Relaxed structures: SnSiO4

In SnSiO4, every Sn atom was replaced by Zr or Hf. Each began in the structure of SnSiO4, and the atoms and the lattice relaxed within its symmetry.

HfSiO4 (P2), relaxed in PBEsol:
{"group": "P2", "cell": {"a": 5.854, "b": 5.578, "c": 8.676, "beta": 100.86}, "sites": [["Hf", "1b", 0, 0.0169, 0.5], ["Hf", "2e", 0.4222, 0.2476, 0.2927], ["O", "2e", 0.0359, 0.803, 0.6759], ["O", "2e", 0.124, 0.3132, 0.1493], ["O", "2e", 0.2079, 0.6484, 0.9583], ["O", "2e", 0.2849, 0.1951, 0.4911], ["O", "2e", 0.4259, 0.5485, 0.7235], ["O", "2e", 0.4294, 0.9982, 0.8128], ["Si", "1a", 0, 0.475, 0], ["Si", "2e", 0.2797, 0.75, 0.7987]]}
